Relaxed structures: Rb3WO3F3

In Rb3WO3F3, one O atom in 9 was replaced by H or N. All runs used one cell of 30 atoms, in which the atoms and the lattice relaxed.

Rb3WO3F3 (R3), relaxed in r2SCAN+rVV10:
{"group": "R3", "cell": {"a": 6.446, "c": 15.463}, "sites": [["F", "9b", 0.1386, 0.7274, 0.3255], ["O", "9b", 0.0571, 0.4655, 0.4699], ["Rb", "3a", 0, 0, 0.2426], ["Rb", "3a", 0, 0, 0.4998], ["Rb", "3a", 0, 0, 0.9983], ["W", "3a", 0, 0, 0.7528]]}

Rb3WO3F3 (R3), relaxed in PBE0:
{"group": "R3", "cell": {"a": 6.502, "c": 15.962}, "sites": [["F", "9b", 0.1397, 0.7276, 0.3268], ["O", "9b", 0.0615, 0.4667, 0.467], ["Rb", "3a", 0, 0, 0.0023], ["Rb", "3a", 0, 0, 0.2406], ["Rb", "3a", 0, 0, 0.5039], ["W", "3a", 0, 0, 0.7515]]}

H substituting for O in Rb3WO3F3 (R3), 1 in 9, spin-polarized, relaxed in HSE06:
30
Lattice="-6.5301 0.0066 -0.0159 -3.2593 -5.6504 -0.035 0.0396 0.0772 15.7958" pbc="T T T"
W -6.518 -3.804 1.297
O -4.957 -4.2 2.028
O -7.594 -4.973 2.075
O -6.946 -2.311 2.145
Rb -3.285 -1.942 2.743
Rb -6.499 -0.032 3.78
Rb -6.644 -3.771 5.136
F -2.233 -0.69 5.06
F -3.015 -3.426 5.276
F -4.861 -1.613 5.366
W -3.168 -1.774 6.608
O -1.606 -2.314 7.255
O -3.667 -0.237 7.365
Rb -9.709 -5.57 7.808
H -4.095 -2.746 7.759
Rb -6.5 -3.683 9.012
F -4.66 -5.204 10.328
F -8.705 -4.461 10.372
F -6.055 -1.337 10.362
Rb -3.221 -1.775 10.506
W -3.232 -5.572 11.809
O -3.661 -4.052 12.605
O -1.106 -1.055 12.593
O -4.984 -0.332 12.632
Rb -6.51 -3.681 13.149
Rb -3.239 -1.82 14.307
F -6.056 -5.116 15.591
F -5.508 -2.58 15.645
F -7.973 -3.363 15.68
Rb 0.028 0.062 15.781

H substituting for O in Rb3WO3F3 (R3), 1 in 9, spin-polarized, relaxed in PBEsol:
30
Lattice="-6.4673 0.0098 -0.0199 -3.2251 -5.5934 -0.0439 0.0495 0.0966 15.5766" pbc="T T T"
W -6.454 -3.769 1.268
O -7.536 -4.956 2.041
O -4.882 -4.164 2.008
O -6.896 -2.271 2.129
Rb -3.256 -1.928 2.702
Rb -6.437 -0.034 3.732
Rb -6.589 -3.728 5.045
F -2.232 -0.663 4.962
F -2.977 -3.401 5.194
F -4.831 -1.606 5.284
W -3.14 -1.751 6.518
O -1.552 -2.269 7.145
O -3.647 -0.207 7.275
Rb -9.619 -5.485 7.683
H -4.037 -2.724 7.696
Rb -6.414 -3.619 8.868
F -4.616 -5.14 10.157
F -8.606 -4.378 10.19
F -5.973 -1.312 10.196
Rb -3.18 -1.737 10.366
W -3.185 -5.494 11.633
O -3.622 -3.962 12.431
O -1.095 -1.046 12.435
O -4.894 -0.303 12.466
Rb -6.432 -3.62 12.947
Rb -3.195 -1.782 14.109
F -5.963 -5.049 15.343
F -7.895 -3.318 15.432
F -5.443 -2.512 15.408
Rb 0.038 0.08 15.568

H substituting for O in Rb3WO3F3 (R3), 1 in 9, spin-polarized, relaxed in r2SCAN:
30
Lattice="-6.4948 0.012 -0.0224 -3.237 -5.6228 -0.0477 0.0556 0.1041 15.5711" pbc="T T T"
W -6.478 -3.788 1.266
O -7.571 -4.961 2.033
O -4.915 -4.204 2
O -6.899 -2.291 2.127
Rb -3.271 -1.94 2.674
Rb -6.463 -0.032 3.731
Rb -6.609 -3.748 5.018
F -2.243 -0.683 4.96
F -3.026 -3.414 5.191
F -4.858 -1.587 5.301
W -3.155 -1.762 6.524
O -1.572 -2.303 7.137
O -3.636 -0.214 7.287
Rb -9.655 -5.514 7.65
H -4.064 -2.728 7.684
Rb -6.432 -3.63 8.866
F -4.615 -5.136 10.162
F -8.621 -4.412 10.192
F -6.017 -1.31 10.202
Rb -3.18 -1.73 10.351
W -3.187 -5.513 11.639
O -3.596 -3.979 12.436
O -1.102 -1.012 12.443
O -4.923 -0.318 12.469
Rb -6.451 -3.626 12.909
Rb -3.2 -1.781 14.122
F -5.997 -5.059 15.327
F -7.912 -3.31 15.425
F -5.452 -2.53 15.4
Rb -6.448 0.098 15.498

H substituting for O in Rb3WO3F3 (R3), 1 in 9, spin-polarized, relaxed in r2SCAN+rVV10:
30
Lattice="-6.4266 0.0208 -0.0391 -3.1953 -5.5826 -0.0787 0.096 0.168 15.3901" pbc="T T T"
W -6.417 -3.795 1.225
O -7.535 -4.982 1.933
O -4.868 -4.262 1.956
O -6.821 -2.324 2.142
Rb -3.255 -1.983 2.547
Rb -6.403 -0.068 3.719
F -2.337 -0.688 4.781
Rb -6.535 -3.73 4.888
F -3.075 -3.406 5.132
F -4.89 -1.572 5.376
W -3.095 -1.727 6.441
O -1.467 -2.249 6.932
O -3.515 -0.166 7.219
Rb -9.501 -5.419 7.491
H -3.887 -2.674 7.693
Rb -6.291 -3.509 8.677
F -4.519 -4.999 10.011
F -8.454 -4.303 10.004
F -5.932 -1.235 10.073
Rb -3.093 -1.617 10.228
W -3.094 -5.38 11.476
O -3.48 -3.836 12.264
O -1.056 -0.899 12.329
O -4.804 -0.228 12.314
Rb -6.332 -3.493 12.679
Rb -3.131 -1.688 13.954
F -5.896 -4.933 15.061
F -7.796 -3.182 15.218
F -5.335 -2.433 15.235
Rb 0.082 0.144 15.322

H substituting for O in Rb3WO3F3 (R3), 1 in 9, spin-polarized, relaxed in PBE0:
30
Lattice="-6.5273 0.0069 -0.014 -3.2576 -5.6465 -0.0331 0.035 0.0744 15.7915" pbc="T T T"
W -6.515 -3.799 1.299
O -4.957 -4.192 2.034
O -7.593 -4.967 2.075
O -6.947 -2.304 2.141
Rb -3.283 -1.937 2.746
Rb -6.497 -0.03 3.778
Rb -6.64 -3.767 5.145
F -2.226 -0.687 5.067
F -3.009 -3.422 5.273
F -4.855 -1.613 5.355
W -3.169 -1.775 6.607
O -1.61 -2.314 7.26
O -3.674 -0.24 7.365
H -4.105 -2.75 7.75
Rb -9.711 -5.57 7.813
Rb -6.502 -3.686 9.015
F -4.662 -5.207 10.326
F -8.707 -4.463 10.369
F -6.056 -1.342 10.362
Rb -3.223 -1.779 10.505
W -3.234 -5.571 11.808
O -3.663 -4.05 12.6
O -1.109 -1.058 12.591
O -4.985 -0.333 12.63
Rb -6.51 -3.681 13.15
Rb -3.241 -1.821 14.304
F -6.053 -5.115 15.592
F -5.507 -2.579 15.643
F -7.971 -3.365 15.673
Rb 0.024 0.06 15.781

N substituting for O in Rb3WO3F3 (R3), 1 in 9, spin-polarized, relaxed in HSE06:
30
Lattice="-6.5128 -0.0324 0.0316 -3.2845 -5.6875 0.0447 -0.0772 -0.0813 15.9818" pbc="T T T"
Rb -6.511 -0.035 0.065
W -6.514 -3.805 1.4
O -4.958 -4.19 2.146
O -7.606 -4.92 2.231
O -6.915 -2.261 2.162
Rb -3.242 -1.905 2.741
Rb -9.776 -5.705 3.912
F -2.829 -3.325 5.235
F -2.213 -0.774 5.167
Rb -6.534 -3.833 5.348
F -4.749 -1.619 5.256
W -3.254 -1.88 6.676
O -1.718 -2.31 7.442
O -3.714 -0.322 7.381
N -4.351 -3.011 7.639
Rb -6.558 -0.109 8.132
Rb -6.636 -3.905 9.269
F -4.844 -5.462 10.616
F -8.867 -4.726 10.637
F -6.182 -1.565 10.608
Rb -3.376 -2.015 10.731
W -0.101 -0.097 12.031
O -3.802 -4.246 12.84
O -1.209 -1.22 12.827
O -5.073 -0.521 12.836
Rb -6.634 -3.92 13.445
Rb -3.355 -2.001 14.536
F -6.19 -5.345 15.938
F -5.601 -2.811 15.883
F -8.082 -3.576 15.951

N substituting for O in Rb3WO3F3 (R3), 1 in 9, spin-polarized, relaxed in PBEsol:
30
Lattice="-6.4479 -0.028 0.0346 -3.2481 -5.6309 0.0455 -0.0844 -0.0798 15.7795" pbc="T T T"
Rb -6.443 -0.03 0.075
W -6.446 -3.766 1.383
O -4.878 -4.146 2.136
O -7.543 -4.899 2.213
O -6.863 -2.215 2.154
Rb -3.208 -1.881 2.707
Rb -9.676 -5.651 3.868
F -2.189 -0.739 5.098
F -2.8 -3.314 5.16
F -4.703 -1.611 5.162
Rb -6.466 -3.785 5.294
W -3.228 -1.877 6.594
O -1.657 -2.291 7.348
O -3.711 -0.313 7.32
N -4.31 -2.996 7.57
Rb -0.063 -0.062 7.996
Rb -6.576 -3.854 9.159
F -4.816 -5.412 10.467
F -8.783 -4.65 10.495
F -6.11 -1.546 10.454
Rb -3.349 -1.992 10.603
W -0.108 -0.093 11.877
O -3.783 -4.178 12.696
O -1.219 -1.234 12.675
O -5.002 -0.511 12.69
Rb -6.574 -3.875 13.272
Rb -3.327 -1.977 14.357
F -6.111 -5.294 15.718
F -8.02 -3.548 15.731
F -5.552 -2.758 15.671

N substituting for O in Rb3WO3F3 (R3), 1 in 9, spin-polarized, relaxed in r2SCAN:
30
Lattice="-6.4852 -0.0346 0.032 -3.2726 -5.6662 0.0444 -0.0789 -0.0811 15.7305" pbc="T T T"
W -6.485 -3.793 1.387
O -4.923 -4.19 2.132
O -7.59 -4.903 2.225
O -6.875 -2.237 2.15
Rb -3.228 -1.899 2.667
Rb -9.734 -5.689 3.865
F -2.823 -3.326 5.142
F -2.198 -0.772 5.076
Rb -6.507 -3.815 5.223
F -4.725 -1.611 5.153
W -3.24 -1.882 6.58
O -1.689 -2.318 7.339
O -3.701 -0.318 7.294
N -4.349 -3.005 7.542
Rb -6.534 -0.104 7.975
Rb -6.621 -3.887 9.14
F -4.832 -5.43 10.441
F -6.164 -1.562 10.432
F -8.826 -4.708 10.469
Rb -3.362 -2 10.542
W -0.106 -0.095 11.856
O -3.781 -4.212 12.669
O -1.231 -1.214 12.652
O -5.048 -0.539 12.665
Rb -6.614 -3.908 13.201
Rb -3.344 -1.994 14.329
F -5.578 -2.804 15.616
F -6.169 -5.334 15.675
F -8.056 -3.564 15.69
Rb -6.56 -0.119 15.756

N substituting for O in Rb3WO3F3 (R3), 1 in 9, spin-polarized, relaxed in r2SCAN+rVV10:
30
Lattice="-6.4511 -0.04 0.0296 -3.2602 -5.6368 0.0425 -0.0741 -0.08 15.4849" pbc="T T T"
W -6.452 -3.774 1.372
O -4.889 -4.169 2.114
O -6.841 -2.216 2.13
O -7.556 -4.882 2.214
Rb -3.211 -1.889 2.59
Rb -9.685 -5.661 3.815
F -2.793 -3.307 5.048
F -2.186 -0.771 4.988
Rb -6.475 -3.806 5.124
F -4.711 -1.619 5.063
W -3.226 -1.875 6.484
O -3.685 -0.303 7.184
O -1.688 -2.316 7.261
N -4.341 -3.001 7.435
Rb -6.494 -0.114 7.81
Rb -6.585 -3.876 9.013
F -4.811 -5.417 10.265
F -8.785 -4.686 10.287
F -6.119 -1.566 10.268
Rb -3.337 -1.988 10.36
W -0.101 -0.09 11.679
O -3.767 -4.173 12.479
O -1.225 -1.205 12.483
O -5.008 -0.532 12.488
Rb -6.58 -3.887 12.96
Rb -3.324 -1.984 14.118
F -6.13 -5.31 15.422
F -8.018 -3.555 15.437
F -5.55 -2.787 15.356
Rb -6.52 -0.123 15.488

N substituting for O in Rb3WO3F3 (R3), 1 in 9, spin-polarized, relaxed in PBE0:
30
Lattice="-6.5078 -0.0345 0.0303 -3.2837 -5.6843 0.0444 -0.074 -0.0824 15.9792" pbc="T T T"
Rb -6.506 -0.037 0.068
W -6.51 -3.804 1.399
O -4.955 -4.19 2.145
O -7.604 -4.918 2.23
O -6.911 -2.259 2.16
Rb -3.241 -1.907 2.738
Rb -9.771 -5.703 3.912
F -2.822 -3.318 5.228
F -2.215 -0.778 5.159
Rb -6.532 -3.839 5.349
F -4.756 -1.627 5.261
W -3.253 -1.876 6.673
O -3.706 -0.31 7.368
O -1.725 -2.312 7.451
N -4.35 -3.009 7.636
Rb -6.544 -0.116 8.13
Rb -6.627 -3.908 9.267
F -4.839 -5.462 10.614
F -8.858 -4.728 10.631
F -6.174 -1.569 10.607
Rb -3.371 -2.016 10.731
W -0.097 -0.097 12.029
O -3.796 -4.241 12.835
O -1.204 -1.219 12.829
O -5.063 -0.521 12.832
Rb -6.625 -3.92 13.443
Rb -3.349 -2.001 14.532
F -6.183 -5.346 15.935
F -8.074 -3.576 15.946
F -5.593 -2.813 15.879
